Relaxed structures: ZrPtGe2

Films of ZrPtGe2 were cut with (010) or (100) faces. Each has the bulk's composition, and bare surfaces. Indices refer to the conventional cell of the ordered crystal (Pmn21). The in-plane lattice was held at the bulk's, and all atoms relaxed.

The (010) surface of ZrPtGe2 (Pmn21), 12.5 Å film, relaxed in PBE (VASP):
16
Lattice="5.6136 0 0 0 4.111 0 0 0 23.718" pbc="T T F"
Ge 4.726 2.056 6.293
Zr 1.98 2.056 6.849
Pt 3.737 0 7.702
Ge 0.626 0 8.102
Ge 3.659 2.056 9.26
Pt 1.041 2.056 9.666
Ge 1.941 0 10.876
Zr 4.745 0 10.949
Zr 1.938 2.056 12.769
Ge 4.747 2.056 12.842
Pt 3.848 0 14.051
Ge 0.852 0 14.458
Ge 3.433 2.056 15.616
Pt 0.931 2.056 16.016
Zr 4.786 0 16.869
Ge 1.919 0 17.425
